Relaxed structures from a DFT study of C on O's site in ZrO2 (P42/nmc)

They can include metastable forms and reference structures, such as a clean host or a free molecule. Learned potentials proposed many of the starting structures, and made any amorphous part.

A periodic cell (CO95Zr48, charge +6), relaxed in r2SCAN:
144
Lattice="0 -7.2017 10.4544 7.2017 -10.8025 0 7.2017 10.8025 0" pbc="T T T"
O 8.002 -5.981 0.093
O 7.991 7.742 0.123
O 4.621 -6.394 0.235
O 4.385 -2.678 0.232
O 8.036 -2.643 0.159
O 11.838 -2.627 0.248
O 8.071 0.891 0.171
O 11.827 0.894 0.195
O 4.386 4.447 0.23
O 8.043 4.428 0.234
O 4.176 0.887 0.31
O 1.067 0.884 0.851
Zr 7.94 -7.696 1.08
Zr 0.736 -1.34 1.085
Zr 4.518 -4.559 1.169
Zr 11.714 -4.462 1.169
Zr 4.63 -0.919 1.248
Zr 8.169 -0.882 1.271
Zr 11.755 -0.874 1.313
Zr 8.174 2.646 1.298
Zr 4.633 2.696 1.253
Zr 11.755 2.652 1.329
Zr 8.142 -4.313 1.35
Zr 8.157 6.099 1.411
C 1.873 0.885 1.837
O 6.262 -4.37 2.306
O 6.366 -0.907 2.3
O 9.935 -0.925 2.322
O 6.369 2.694 2.316
O 6.265 6.147 2.315
O 9.425 -8.806 2.381
O 6.432 -8.35 2.359
O 2.786 -4.574 2.42
O 9.96 -4.456 2.381
O 13.63 -0.703 2.369
O 2.223 -0.229 2.38
O 9.936 2.708 2.357
O 8.152 -6.317 2.729
O 0.965 -2.716 2.749
O 4.607 -6.423 2.847
O 8.131 -2.674 2.839
O 11.798 -2.62 2.836
O 8.137 0.889 2.803
O 11.644 0.888 2.843
O 4.33 4.155 2.844
O 4.325 -2.368 2.851
O 4.526 0.888 2.881
O 8.141 4.472 2.926
Zr 2.794 -6.377 3.904
Zr 6.351 -6.296 3.943
Zr 6.263 -2.671 3.879
Zr 13.54 -2.723 3.939
Zr 9.965 -2.626 3.86
Zr 6.351 0.897 3.893
Zr 9.872 0.911 3.921
Zr 6.255 4.467 3.91
Zr 6.146 -9.916 3.989
Zr 9.897 -6.14 3.992
Zr 2.704 -2.887 4.027
Zr 2.962 0.879 4.266
O 9.955 -8.029 4.941
O 6.35 -4.503 4.913
O 13.517 -4.501 4.93
O 6.206 -0.89 4.925
O 6.191 2.675 4.936
O 6.345 -11.736 4.971
O 6.348 -8.093 4.965
O 2.685 -4.625 5.044
O 9.881 -4.392 4.989
O 2.754 -1.009 4.974
O 9.926 -0.869 4.968
O 9.928 2.671 5.006
O 8.167 -9.924 5.238
O 4.585 -9.904 5.438
O 8.143 -6.274 5.41
O 11.69 -6.211 5.418
O 0.935 -2.765 5.426
O 4.506 -2.808 5.437
O 11.729 -2.677 5.429
O 8.036 -2.643 5.436
O 8.067 0.908 5.422
O 4.55 -6.326 5.455
O 4.485 0.885 5.573
O 8.003 4.448 5.573
Zr 8.096 -8.113 6.445
Zr 8.093 -11.744 6.471
Zr 4.485 -8.101 6.548
Zr 11.697 -8.008 6.508
Zr 4.487 -4.563 6.547
Zr 8.086 -4.43 6.48
Zr 11.674 -4.436 6.503
Zr 4.502 -1.012 6.546
Zr 8.093 -0.885 6.501
Zr 11.672 -0.915 6.531
Zr 0.88 -4.552 6.576
Zr 8.095 2.663 6.573
O 6.299 -11.73 7.541
O 9.877 -8.157 7.522
O 6.312 -0.907 7.548
O 9.871 -11.733 7.559
O 6.316 -8.102 7.553
O 2.7 -8.036 7.616
O 2.713 -4.571 7.633
O 13.441 -4.551 7.567
O 6.304 -4.535 7.56
O 9.882 -4.489 7.572
O 9.864 -0.899 7.578
O 6.266 2.756 7.569
O 8.084 -13.551 8.014
O 4.464 -9.904 8.043
O 8.069 -9.924 7.961
O 8.118 -6.332 8.004
O 11.617 -6.332 8.01
O 4.477 -2.706 8.045
O 11.664 -2.68 8.042
O 8.087 0.936 8.042
O 4.526 -6.332 8.087
O 8.075 -2.732 8.074
O 4.475 0.861 8.081
O 0.87 -6.274 8.303
Zr 9.87 -9.864 9.041
Zr 6.372 -6.318 9.038
Zr 13.366 -6.312 9.032
Zr 6.273 -13.42 9.054
Zr 2.683 -9.989 9.131
Zr 6.278 -9.877 9.066
Zr 2.754 -6.309 9.109
Zr 9.856 -6.309 9.107
Zr 6.264 -2.758 9.111
Zr 9.868 -2.767 9.1
Zr 2.678 -2.638 9.118
Zr 6.255 0.797 9.064
O 6.111 -11.629 10.096
O 6.087 -0.997 10.096
O 6.477 -15.307 10.153
O 9.97 -11.612 10.185
O 2.429 -8.201 10.242
O 6.144 -8.059 10.171
O 9.931 -8.091 10.171
O 6.148 -4.578 10.184
O 9.927 -4.543 10.209
O 2.431 -4.428 10.247
O 9.971 -1.007 10.207
O 6.48 2.691 10.156

A periodic cell (CO95Zr48, charge +5, atomic moments summing to 0.7 μB), relaxed in r2SCAN:
144
Lattice="0 -7.2017 10.4544 7.2017 -10.8025 0 7.2017 10.8025 0" pbc="T T T"
O 8.087 -6.127 0.233
O 8.088 -2.683 0.204
O 4.368 0.843 0.181
O 11.811 0.835 0.175
O 4.582 -6.326 0.269
O 4.166 -2.516 0.262
O 12.02 -2.519 0.258
O 8.097 0.903 0.255
O 8.1 4.434 0.296
O 4.395 4.467 0.267
O 8.085 7.992 0.312
Zr 4.467 -4.465 1.29
Zr 11.723 -4.47 1.291
Zr 8.095 -0.915 1.304
Zr 4.504 2.713 1.335
Zr 11.683 2.718 1.328
Zr 8.092 -7.882 1.36
Zr 8.094 -4.397 1.353
Zr 4.603 -0.87 1.412
Zr 11.587 -0.873 1.416
Zr 8.091 2.684 1.389
Zr 8.095 6.206 1.351
Zr 0.893 -1.154 1.617
O 6.3 -4.512 2.345
O 9.891 -4.522 2.342
O 6.278 -8.074 2.368
O 9.91 -8.078 2.37
O 2.689 -4.453 2.37
O 2.755 -0.936 2.376
O 6.35 -0.878 2.413
O 9.838 -0.879 2.416
O 13.434 -0.936 2.377
O 6.281 2.722 2.379
O 9.906 2.717 2.374
O 6.298 6.346 2.375
O 8.094 -9.929 2.676
O 4.465 -6.269 2.847
O 8.097 -6.338 2.841
O 4.514 0.905 2.849
O 11.674 0.903 2.849
O 4.522 4.533 2.841
O 4.555 -2.693 2.852
O 8.093 -2.697 2.859
O 11.627 -2.698 2.851
O 8.094 0.952 2.891
O 0.892 -2.682 2.96
O 8.095 4.512 2.974
Zr 6.301 -9.856 3.875
Zr 6.257 -6.272 3.899
Zr 9.932 -6.273 3.901
Zr 13.409 -2.666 3.948
Zr 2.687 0.947 3.879
Zr 2.72 -6.267 3.97
Zr 2.78 -2.666 3.951
Zr 6.311 -2.671 3.95
Zr 9.872 -2.667 3.952
Zr 6.311 0.933 3.966
Zr 9.877 0.938 3.965
Zr 6.27 4.534 3.97
O 6.274 -11.639 4.958
O 6.293 -8.073 4.952
O 9.899 -8.072 4.954
O 2.67 -4.451 4.992
O 6.254 -4.475 4.97
O 9.937 -4.476 4.966
O 13.52 -4.449 4.991
O 6.295 -0.88 5.006
O 9.885 -0.879 5.003
O 2.717 -0.841 4.962
O 6.337 2.726 5.007
O 9.842 2.729 5.004
O 8.1 -9.86 5.374
O 4.477 -6.275 5.442
O 11.715 -6.27 5.438
O 4.478 -9.857 5.467
O 8.095 -6.258 5.45
O 4.473 -2.652 5.472
O 8.09 -2.68 5.472
O 0.894 -2.606 5.468
O 11.71 -2.648 5.468
O 4.504 0.948 5.466
O 8.091 0.908 5.508
O 8.092 4.551 5.745
Zr 8.093 -11.625 6.495
Zr 4.51 -8.071 6.51
Zr 8.099 -8.067 6.463
Zr 11.685 -8.071 6.509
Zr 4.549 -4.453 6.494
Zr 8.095 -4.477 6.504
Zr 11.641 -4.451 6.492
Zr 0.892 -4.337 6.484
Zr 8.096 -0.908 6.549
Zr 4.481 -0.839 6.524
Zr 11.709 -0.838 6.524
Zr 8.096 2.676 6.556
O 6.308 -11.687 7.58
O 9.88 -11.694 7.582
O 6.324 -8.117 7.575
O 9.873 -8.122 7.578
O 2.755 -7.902 7.623
O 2.692 -4.614 7.587
O 13.502 -4.62 7.584
O 6.35 -4.372 7.567
O 9.843 -4.348 7.555
O 6.286 -0.813 7.616
O 9.907 -0.812 7.615
O 6.229 2.898 7.632
O 8.097 -9.901 8.034
O 4.708 -6.202 7.987
O 11.477 -6.191 7.982
O 8.092 -13.545 8.092
O 4.483 -9.862 8.086
O 8.103 -6.275 8.064
O 4.464 -2.723 8.094
O 11.732 -2.717 8.098
O 8.091 -2.563 8.139
O 4.508 0.933 8.083
O 8.097 1.025 8.116
O 0.893 -6.49 8.709
Zr 3.017 -6.122 9.01
Zr 13.171 -6.122 9.007
Zr 2.693 -10.028 9.142
Zr 6.313 -9.854 9.07
Zr 9.883 -9.861 9.065
Zr 6.283 -2.76 9.134
Zr 9.911 -2.758 9.131
Zr 6.299 0.771 9.14
Zr 6.299 -13.418 9.181
Zr 6.39 -6.32 9.173
Zr 9.808 -6.333 9.185
Zr 2.691 -2.618 9.18
C 0.896 -7.19 9.869
O 2.058 -7.843 10.139
O 6.489 -15.327 10.221
O 6.122 -11.582 10.177
O 10.059 -11.585 10.184
O 6.278 -8.1 10.24
O 9.907 -8.113 10.248
O 2.487 -4.522 10.219
O 6.221 -4.545 10.213
O 9.976 -4.548 10.203
O 6.241 -0.979 10.205
O 9.944 -0.971 10.203
O 6.93 2.976 10.152

A periodic cell (CO39Zr20, charge +6), relaxed in r2SCAN:
60
Lattice="3.6008 7.2017 -5.2272 3.6008 7.2017 5.2272 7.2017 -3.6008 -5.2272" pbc="T T T"
O 9.972 2.765 -7.824
O 9.999 6.151 -7.805
O 8.122 4.429 -7.734
Zr 6.305 4.279 -6.65
Zr 9.688 4.638 -6.329
O 6.363 2.563 -5.408
O 6.466 -0.987 -5.275
O 9.854 2.874 -5.254
O 5.635 6.972 -5.317
O 13.668 9.915 -5.293
O 9.861 6.398 -5.205
O 7.978 8.147 -5.162
O 4.717 4.442 -5.086
O 7.88 4.719 -5.131
O 8.235 0.954 -5.038
O 11.783 8.105 -5.042
C 5.267 8.096 -4.807
Zr 4.621 2.59 -4.009
Zr 11.791 6.267 -3.961
Zr 8.069 2.799 -3.881
Zr 11.777 9.894 -3.927
Zr 8.202 6.423 -3.775
O 4.511 8.088 -3.774
Zr 8.145 9.871 -3.822
Zr 8.026 -0.537 -3.692
Zr 4.428 5.91 -3.735
O 2.799 2.57 -2.841
O 6.329 2.826 -2.783
O 6.238 9.839 -2.766
O 9.936 9.88 -2.769
O 9.863 2.701 -2.708
O 9.975 6.254 -2.7
O 6.237 6.354 -2.729
O 4.779 0.841 -2.613
O 8.111 4.584 -2.494
O 8.117 11.709 -2.464
O 8.07 1.027 -2.369
O 4.454 4.414 -2.357
O 8.189 8.081 -2.445
O 11.776 8.072 -2.442
Zr 2.95 0.856 -1.78
Zr 9.846 4.442 -1.423
Zr 6.331 4.481 -1.321
Zr 10.035 7.956 -1.289
Zr 6.349 11.727 -1.262
Zr 2.666 4.756 -1.246
Zr 6.44 8.037 -1.159
Zr 6.318 0.965 -1.147
O 6.451 9.918 -0.166
O 1.977 2.012 -0.137
O 6.295 2.737 -0.094
O 6.164 6.168 -0.086
O 4.53 8.198 -0.118
O 8.173 4.447 0.074
O 8.075 7.933 0.121
O 4.105 4.316 0.24
Zr 8.247 6.127 1.308
Zr 4.475 6.252 1.332
O 6.416 6.25 2.502
O 4.532 8.01 2.655

A periodic cell (CO39Zr20, charge +6), relaxed in HSE06:
60
Lattice="3.6008 7.2017 -5.2272 3.6008 7.2017 5.2272 7.2017 -3.6008 -5.2272" pbc="T T T"
O 9.995 2.869 -7.958
O 10.026 6.084 -7.964
O 8.017 4.498 -7.582
Zr 6.148 4.481 -6.536
Zr 9.724 4.511 -6.388
O 6.26 2.745 -5.396
O 9.922 2.699 -5.365
O 6.096 6.202 -5.372
O 13.679 9.982 -5.398
O 9.844 6.368 -5.35
O 8.045 1.101 -5.126
O 4.386 4.309 -5.057
O 8.145 4.549 -5.024
O 11.762 8.171 -5.033
O 7.782 8.097 -4.859
O 4.75 8.095 -4.31
Zr 7.937 -0.57 -4.091
Zr 8.083 2.798 -3.955
Zr 4.367 5.953 -4.012
Zr 11.828 6.312 -3.864
Zr 8.248 6.356 -3.93
Zr 8.206 9.878 -3.93
Zr 4.636 2.626 -3.79
Zr 11.782 9.896 -3.801
C 5.563 8.113 -3.321
O 2.817 2.611 -2.787
O 9.794 2.851 -2.766
O 9.957 6.324 -2.814
O 5.875 7.01 -2.758
O 5.908 9.222 -2.808
O 9.944 9.863 -2.801
O 6.402 2.628 -2.715
O 8.211 0.782 -2.489
O 4.613 4.538 -2.433
O 7.879 4.815 -2.425
O 11.822 8.098 -2.438
O 7.903 11.504 -2.436
O 4.594 0.746 -2.279
O 8.137 8.108 -2.272
Zr 9.734 4.594 -1.444
Zr 9.986 8.164 -1.364
Zr 6.452 0.82 -1.338
Zr 2.779 0.857 -1.319
Zr 2.761 4.508 -1.24
Zr 6.264 11.805 -1.183
Zr 6.276 4.356 -1.1
Zr 6.581 8.073 -0.864
O 2.518 2.772 -0.161
O 10.013 6.27 -0.197
O 6.228 9.908 -0.195
O 6.164 2.565 -0.132
O 6.372 6.207 -0.111
O 8.114 4.393 0.205
O 4.513 4.48 0.224
O 4.524 8.083 0.194
O 8.172 8.032 0.391
Zr 4.421 6.333 1.331
Zr 8.07 6.143 1.451
O 6.223 6.27 2.451
O 4.487 8.139 3.01

A periodic cell (CO39Zr20, charge +5, net moment 1 μB), relaxed in HSE06:
60
Lattice="3.6008 7.2017 -5.2272 3.6008 7.2017 5.2272 7.2017 -3.6008 -5.2272" pbc="T T T"
O 9.82 2.669 -8.029
O 8.071 4.516 -7.642
Zr 6.266 4.439 -6.555
Zr 9.917 4.592 -6.561
O 6.299 2.681 -5.46
O 9.849 2.796 -5.462
O 5.687 6.539 -5.549
O 10.056 6.415 -5.442
O 7.926 4.713 -5.073
O 7.989 8.032 -5.091
O 11.986 8.323 -5.067
O 8.111 0.985 -4.994
O 4.509 4.425 -4.929
Zr 11.802 6.463 -4.078
Zr 4.563 2.614 -3.989
Zr 8.094 2.859 -3.979
Zr 8.045 9.832 -3.958
Zr 8.122 -0.739 -3.837
Zr 8.201 6.357 -3.832
Zr 11.579 9.943 -3.768
Zr 4.475 6.058 -3.584
O 2.693 2.569 -2.868
O 6.312 6.361 -2.869
O 6.316 -0.932 -2.826
O 6.345 2.742 -2.836
O 9.836 2.879 -2.84
O 9.99 6.141 -2.843
O 6.355 9.937 -2.801
O 9.807 9.991 -2.785
O 4.696 0.931 -2.506
O 7.951 4.599 -2.469
O 8.161 0.854 -2.438
O 8.167 8.044 -2.419
O 4.495 8.076 -2.415
O 11.634 8.084 -2.434
O 8.109 11.882 -2.361
O 4.436 4.467 -2.29
Zr 3.013 1.054 -1.471
Zr 6.416 0.94 -1.37
Zr 9.61 4.626 -1.421
Zr 6.234 4.409 -1.251
Zr 6.319 8.008 -1.3
Zr 6.374 11.609 -1.343
Zr 2.571 4.554 -1.206
Zr 9.913 8.059 -1.242
C 0.928 -0.025 -0.579
O 6.302 9.866 -0.263
O 6.961 13.757 -0.292
O 2.53 2.635 -0.192
O 6.239 2.643 -0.166
O 6.262 6.21 -0.238
O 10.055 6.237 -0.183
O 8.169 4.404 0.154
O 8.115 8.021 0.164
O 4.375 4.458 0.268
O 4.543 8.12 0.391
Zr 4.484 6.255 1.291
Zr 8.114 6.258 1.315
O 6.357 6.472 2.367
O 4.513 7.887 3.506

A periodic cell (CO39Zr20, charge +4), relaxed in HSE06:
60
Lattice="3.6008 7.2017 -5.2272 3.6008 7.2017 5.2272 7.2017 -3.6008 -5.2272" pbc="T T T"
O 9.757 2.655 -7.942
O 8.065 4.55 -7.705
Zr 6.27 4.302 -6.659
Zr 9.827 4.545 -6.573
O 6.316 2.601 -5.529
O 9.857 2.778 -5.389
O 10.037 6.29 -5.444
O 13.593 9.959 -5.329
O 5.628 7.076 -5.214
O 8.092 7.959 -5.151
O 7.885 4.657 -5.097
O 8.133 0.901 -4.99
O 4.69 4.565 -5.05
O 11.742 8.184 -5.048
Zr 4.577 2.688 -4.063
Zr 11.756 6.405 -4.02
Zr 8.033 9.816 -3.999
Zr 8.119 -0.814 -3.858
Zr 8.119 2.787 -3.935
Zr 11.674 9.925 -3.921
Zr 8.19 6.284 -3.814
Zr 4.399 6.144 -3.619
O 2.742 2.509 -2.93
O 6.32 2.794 -2.938
O 6.289 9.727 -2.893
O 9.884 9.925 -2.878
O 6.366 -0.976 -2.824
O 9.984 2.884 -2.778
O 9.968 6.109 -2.827
O 6.307 6.216 -2.825
O 4.777 0.89 -2.601
O 8.02 4.49 -2.466
O 8.156 8.017 -2.46
O 8.075 11.683 -2.469
O 8.209 0.939 -2.43
O 4.382 4.47 -2.399
O 11.677 7.982 -2.406
O 4.459 7.935 -2.278
Zr 3.115 1.021 -1.555
Zr 6.448 0.87 -1.314
Zr 6.206 4.461 -1.338
Zr 9.605 4.488 -1.282
Zr 9.905 7.988 -1.322
Zr 6.317 8.085 -1.282
Zr 6.393 11.823 -1.274
Zr 2.592 4.548 -1.206
O 6.22 2.648 -0.289
O 6.344 9.996 -0.305
O 2.721 2.653 -0.244
O 6.277 6.233 -0.206
O 9.849 6.273 -0.167
C 1.121 0.785 -0.115
O 8.032 8.081 0.134
O 4.435 4.466 0.181
O 8.04 4.457 0.153
O 4.656 8.103 0.486
Zr 4.53 6.209 1.244
Zr 8.113 6.306 1.263
O 6.284 6.464 2.495
O 4.527 8.273 3.851

A periodic cell (CO39Zr20, charge +3, net moment 1 μB), relaxed in HSE06:
60
Lattice="3.6008 7.2017 -5.2272 3.6008 7.2017 5.2272 7.2017 -3.6008 -5.2272" pbc="T T T"
O 9.772 2.685 -7.999
O 8.057 4.565 -7.681
Zr 6.27 4.294 -6.647
Zr 9.831 4.538 -6.594
O 6.349 2.592 -5.527
O 10.012 6.258 -5.452
O 9.831 2.786 -5.416
O 13.522 9.856 -5.385
O 5.622 7.056 -5.194
O 4.692 4.522 -5.054
O 7.861 4.659 -5.078
O 8.104 7.964 -5.116
O 8.15 0.875 -4.988
O 11.68 8.138 -5.026
Zr 4.557 2.682 -4.03
Zr 11.732 6.383 -3.995
Zr 8.055 9.854 -4.012
Zr 8.101 -0.86 -3.89
Zr 8.111 2.771 -3.933
Zr 11.674 9.905 -3.94
Zr 8.176 6.279 -3.811
Zr 4.414 6.16 -3.709
O 2.729 2.498 -2.951
O 6.305 2.796 -2.94
O 6.288 9.752 -2.924
O 9.895 9.922 -2.879
O 6.369 -0.96 -2.825
O 10.001 2.873 -2.81
O 9.959 6.129 -2.829
O 6.31 6.199 -2.828
O 4.727 0.875 -2.551
O 8.075 11.65 -2.47
O 8.18 0.992 -2.412
O 4.388 4.487 -2.412
O 8.047 4.467 -2.44
O 8.152 8.023 -2.438
O 11.692 7.996 -2.397
O 4.476 7.946 -2.282
Zr 3.056 1.031 -1.481
Zr 6.217 4.477 -1.35
Zr 6.415 0.854 -1.303
Zr 9.663 4.44 -1.253
Zr 9.912 7.985 -1.316
Zr 6.325 8.086 -1.292
Zr 6.359 11.764 -1.322
Zr 2.619 4.579 -1.233
O 2.872 2.737 -0.305
O 6.224 2.657 -0.298
O 6.324 9.975 -0.321
O 6.338 6.255 -0.211
O 9.829 6.277 -0.167
C 1.093 0.865 -0.029
O 4.502 4.524 0.183
O 8.07 4.451 0.186
O 8.047 8.098 0.156
O 4.653 8.091 0.483
Zr 4.547 6.225 1.269
Zr 8.103 6.313 1.271
O 6.26 6.45 2.503
O 4.509 8.338 3.853

A periodic cell (CO39Zr20, charge +2), relaxed in HSE06:
60
Lattice="3.6008 7.2017 -5.2272 3.6008 7.2017 5.2272 7.2017 -3.6008 -5.2272" pbc="T T T"
O 9.8 2.714 -8.051
O 8.097 4.616 -7.599
Zr 6.286 4.385 -6.586
Zr 9.933 4.575 -6.591
O 6.367 2.617 -5.545
O 9.739 2.801 -5.472
O 9.929 6.313 -5.486
O 5.669 6.656 -5.427
O 13.484 9.81 -5.428
O 8.117 0.843 -4.983
O 4.561 4.393 -5.011
O 7.809 4.666 -5.006
O 8.016 8.037 -5.005
O 11.663 8.12 -5.015
Zr 8.227 -1.042 -4.038
Zr 4.529 2.614 -3.984
Zr 11.703 6.363 -4.018
Zr 8.11 9.906 -4.006
Zr 8.104 2.748 -3.942
Zr 11.672 9.897 -3.934
Zr 4.415 6.12 -3.82
Zr 8.171 6.299 -3.83
O 2.684 2.456 -2.978
O 6.448 -0.945 -2.886
O 6.283 2.746 -2.932
O 9.985 2.9 -2.881
O 6.295 6.238 -2.882
O 6.333 9.822 -2.936
O 9.902 10.012 -2.893
O 9.968 6.118 -2.849
O 4.706 0.839 -2.466
O 8.199 1.07 -2.392
O 4.385 4.485 -2.379
O 8.016 4.466 -2.403
O 4.523 8.007 -2.361
O 8.18 8.028 -2.387
O 11.68 8.035 -2.411
O 8.088 11.721 -2.416
Zr 6.445 0.901 -1.375
Zr 2.978 1.065 -1.386
Zr 9.671 4.39 -1.262
Zr 6.202 4.502 -1.348
Zr 2.595 4.639 -1.26
Zr 6.354 8.048 -1.344
Zr 9.938 7.971 -1.257
Zr 6.35 11.69 -1.327
O 6.222 2.675 -0.305
O 2.853 2.84 -0.326
O 6.315 6.287 -0.272
O 6.255 9.89 -0.344
O 9.901 6.21 -0.201
C 1.262 0.661 -0.072
O 8.078 4.46 0.235
O 4.521 4.565 0.222
O 8.117 8.06 0.19
O 4.485 8.085 0.389
Zr 4.576 6.254 1.301
Zr 8.177 6.29 1.342
O 6.3 6.454 2.397
O 4.496 8.166 3.789

A periodic cell (CO39Zr20, charge +1, net moment 1 μB), relaxed in HSE06:
60
Lattice="3.6008 7.2017 -5.2272 3.6008 7.2017 5.2272 7.2017 -3.6008 -5.2272" pbc="T T T"
O 9.855 2.728 -8.096
O 8.074 4.581 -7.597
Zr 6.305 4.483 -6.543
Zr 9.881 4.505 -6.539
O 6.302 2.702 -5.517
O 9.947 2.657 -5.514
O 6.461 6.218 -5.501
O 9.945 6.313 -5.53
O 13.409 9.877 -5.488
O 8.116 0.887 -4.991
O 4.486 4.516 -4.991
O 8.204 4.452 -4.984
O 8.138 8.077 -4.971
O 11.659 8.131 -4.999
Zr 11.683 6.374 -4
Zr 8.143 -0.895 -3.884
Zr 4.459 2.701 -3.919
Zr 8.143 2.701 -3.917
Zr 8.087 6.234 -3.916
Zr 4.455 6.296 -3.883
Zr 8.113 9.878 -3.946
Zr 11.691 9.926 -3.947
O 6.342 -0.892 -2.896
O 2.628 2.508 -2.884
O 6.3 2.701 -2.935
O 9.976 2.892 -2.883
O 9.956 6.086 -2.894
O 6.256 6.293 -2.897
O 6.347 9.874 -2.87
O 9.902 9.901 -2.901
O 4.633 0.892 -2.399
O 8.192 0.961 -2.391
O 4.412 4.44 -2.391
O 7.972 4.509 -2.399
O 8.129 8.02 -2.371
O 4.501 8.103 -2.353
O 11.679 8.058 -2.398
O 8.125 11.745 -2.4
Zr 6.413 0.914 -1.344
Zr 2.63 4.476 -1.303
Zr 6.193 4.49 -1.345
Zr 6.322 8.096 -1.31
Zr 9.898 8.121 -1.315
Zr 6.37 11.73 -1.302
Zr 2.962 0.867 -1.243
Zr 9.638 4.535 -1.241
O 2.798 2.726 -0.261
O 6.303 2.701 -0.313
O 6.26 6.29 -0.303
O 9.747 6.386 -0.272
O 6.259 9.945 -0.289
C 0.901 0.9 0.042
O 4.545 4.471 0.227
O 8.002 8.151 0.243
O 8.067 4.526 0.258
O 4.501 8.103 0.384
Zr 4.524 6.231 1.225
Zr 8.112 6.368 1.309
O 6.247 6.517 2.335
O 4.5 8.104 3.906

A periodic cell (CO39Zr20), relaxed in HSE06:
60
Lattice="3.6008 7.2017 -5.2272 3.6008 7.2017 5.2272 7.2017 -3.6008 -5.2272" pbc="T T T"
O 9.859 2.704 -8.103
O 8.084 4.567 -7.588
Zr 6.305 4.481 -6.544
Zr 9.888 4.504 -6.545
O 6.303 2.702 -5.529
O 9.963 2.665 -5.519
O 6.459 6.209 -5.505
O 9.944 6.307 -5.537
O 13.376 9.855 -5.501
O 8.121 0.906 -4.994
O 4.48 4.497 -4.994
O 8.206 4.451 -4.974
O 8.127 8.071 -4.955
O 11.638 8.119 -4.975
Zr 8.142 -0.941 -3.972
Zr 4.457 6.344 -3.971
Zr 11.67 6.367 -3.985
Zr 4.453 2.707 -3.902
Zr 8.148 2.693 -3.899
Zr 8.068 6.226 -3.908
Zr 8.103 9.879 -3.949
Zr 11.702 9.925 -3.95
O 6.3 2.7 -2.953
O 6.345 -0.872 -2.897
O 2.615 2.494 -2.899
O 9.99 2.906 -2.899
O 9.936 6.107 -2.897
O 6.253 6.273 -2.897
O 6.344 9.898 -2.877
O 9.902 9.901 -2.908
O 4.619 0.901 -2.384
O 7.985 4.499 -2.384
O 8.12 8.034 -2.361
O 11.676 8.053 -2.389
O 8.128 11.75 -2.39
O 8.192 1.05 -2.347
O 4.411 4.351 -2.347
O 4.502 8.103 -2.345
Zr 6.41 0.913 -1.352
Zr 6.196 4.491 -1.351
Zr 2.638 4.496 -1.31
Zr 6.316 8.097 -1.316
Zr 9.899 8.125 -1.315
Zr 6.362 11.71 -1.311
Zr 2.923 0.88 -1.229
Zr 9.677 4.521 -1.227
O 2.831 2.748 -0.275
O 6.303 2.701 -0.318
O 6.261 6.296 -0.31
O 9.748 6.393 -0.277
O 6.243 9.938 -0.294
C 0.901 0.9 0.098
O 4.566 4.484 0.25
O 8.079 4.531 0.274
O 8 8.152 0.252
O 4.501 8.103 0.393
Zr 4.536 6.237 1.241
Zr 8.132 6.377 1.317
O 6.267 6.496 2.332
O 4.5 8.103 3.857

A periodic cell (CO39Zr20, charge -1, net moment 1 μB), relaxed in HSE06:
60
Lattice="3.6008 7.2017 -5.2272 3.6008 7.2017 5.2272 7.2017 -3.6008 -5.2272" pbc="T T T"
O 9.914 2.684 -8.113
O 8.107 4.468 -7.55
Zr 6.3 4.473 -6.558
Zr 9.903 4.472 -6.53
O 6.303 2.702 -5.494
O 9.947 2.666 -5.514
O 6.453 6.232 -5.527
O 9.93 6.288 -5.516
O 13.451 9.955 -5.515
O 8.114 0.88 -4.946
O 8.19 4.449 -4.932
O 4.487 4.521 -4.947
O 8.181 8.078 -4.921
O 11.7 8.122 -4.927
Zr 11.711 6.3 -3.963
Zr 8.068 -0.926 -3.89
Zr 4.494 2.736 -3.893
Zr 8.11 2.665 -3.891
Zr 4.534 6.324 -3.886
Zr 8.111 6.258 -3.935
Zr 8.086 9.875 -3.92
Zr 11.722 9.929 -3.921
O 6.278 -0.913 -2.889
O 2.688 2.727 -2.902
O 6.301 2.7 -2.901
O 9.919 2.676 -2.903
O 6.324 6.314 -2.89
O 9.918 6.308 -2.899
O 6.29 9.918 -2.886
O 9.903 9.902 -2.898
O 4.51 0.899 -2.339
O 8.089 0.944 -2.302
O 4.518 4.458 -2.302
O 8.097 4.499 -2.338
O 4.503 8.102 -2.334
O 8.1 8.134 -2.324
O 11.704 8.11 -2.313
O 8.1 11.695 -2.315
Zr 2.625 0.831 -1.34
Zr 6.272 0.905 -1.294
Zr 2.709 4.457 -1.303
Zr 6.338 4.499 -1.292
Zr 9.979 4.569 -1.342
Zr 6.303 8.128 -1.303
Zr 9.906 8.131 -1.329
Zr 6.294 11.747 -1.301
O 2.754 2.648 -0.287
O 6.302 2.7 -0.287
O 6.273 6.316 -0.29
O 9.755 6.37 -0.299
O 6.26 9.935 -0.288
C 0.9 0.898 0.141
O 4.5 8.104 0.22
O 4.504 4.479 0.3
O 8.018 4.524 0.309
O 8.017 8.153 0.295
Zr 4.498 6.304 1.263
Zr 8.092 6.343 1.291
O 6.288 6.292 2.328
O 4.502 8.103 2.728
